Ni4Fe4CoPd5 (Pm)

This crystal was built from Mn2Fe2Co3 (R3m; itself made from Fe by substitution) by replacing Mn by Ni, then replacing 83.3% of the Co by Pd in an ordered pattern.

The DFT code relaxed the cell in PBEsol, with the DFT code's soft PAW datasets, plane waves to 420 eV, Gaussian smearing of 0.1 eV. That geometry also served for the hybrid HSE06. A copy was also relaxed with the machine-learned potential SevenNet-l3i5.

Computing times, on virtual CPUs of a shared AMD EPYC server
Method | k-points | One run
PBEsol | 13×8×2 | 2.7 min on 6 CPUs
HSE06 | 12×8×2 | 9 min on 16 CPUs
SevenNet-l3i5 | n/a | 1.1 s on 1 CPU
PBEsol+DMFT (w2dynamics) | 14×8×2 | not given
One run is the wall time to compute the 14-atom cell from scratch, at fixed geometry with those k-points, plus any analysis of its bands, orbitals and charges, which differs between methods. DMFT's k-points and times are for primitive cells, which can have fewer atoms, and one run covers its bands and all the iterations of its loop.

HSE06 tends to make a metal's bands too wide and its moments too large, so a GGA is often nearer to measurement. Bulk Ni4Fe4CoPd5 was computed with parallel spins. At its relaxed geometry under PBEsol, the lower of two antiparallel starts ends within 15 meV per magnetic atom, so the true order is left open.

The crystal is monoclinic (Pm). Its primitive cell in extended XYZ format, in Å:
14
Lattice="1.3089 -2.267 0 3.9172 2.2616 0.0094 1.3325 0.7693 14.6586" pbc="T T T"
Ni 3.917 2.261 0.172
Ni 2.633 0.009 0.149
Ni 3.921 0.752 2.103
Ni 1.315 0.759 2.091
Fe 3.954 0.771 8.381
Fe 1.29 0.745 8.399
Fe 2.614 1.509 4.043
Fe 1.32 -0.749 4.028
Pd 2.646 0.016 12.731
Pd 3.966 2.29 12.655
Pd 2.612 1.508 10.434
Pd 2.621 0.002 6.23
Pd 3.927 2.267 6.204
Co 5.22 1.502 10.401

Property | PBEsol | HSE06 | SevenNet-l3i5
Formation energy (eV/atom) | 0.071 | n/a | 0.053
Spin moment per atom (μB) | 1.21 | 1.43 | n/a
Volume per atom (Å³) | 12.40 | n/a | 12.82
Bulk modulus (GPa) | n/a | n/a | 146

It has no band gap in PBEsol, and the states at the Fermi level are mainly Ni d, Fe d and Pd d. It has none in HSE06 either. Dynamical mean-field theory (PBEsol+DMFT in w2dynamics; U = 7.3 eV and J = 0.88 eV on Co d; U = 6.6 eV and J = 0.82 eV on Fe d; U = 8.5 eV and J = 0.93 eV on Ni d; U = 5.1 eV and J = 0.7 eV on Pd d) describes the paramagnet at 600 K. Such results depend on U and J. The paramagnet is a bad metal, in which d electrons of Fe scatter too strongly to form quasiparticles, so it has no mass enhancement. It has unscreened d moments of up to 2.5 μB.

At 0 K, SevenNet-l3i5 finds no imaginary vibration at the zone centre. In PBEsol it is unstable against its elements.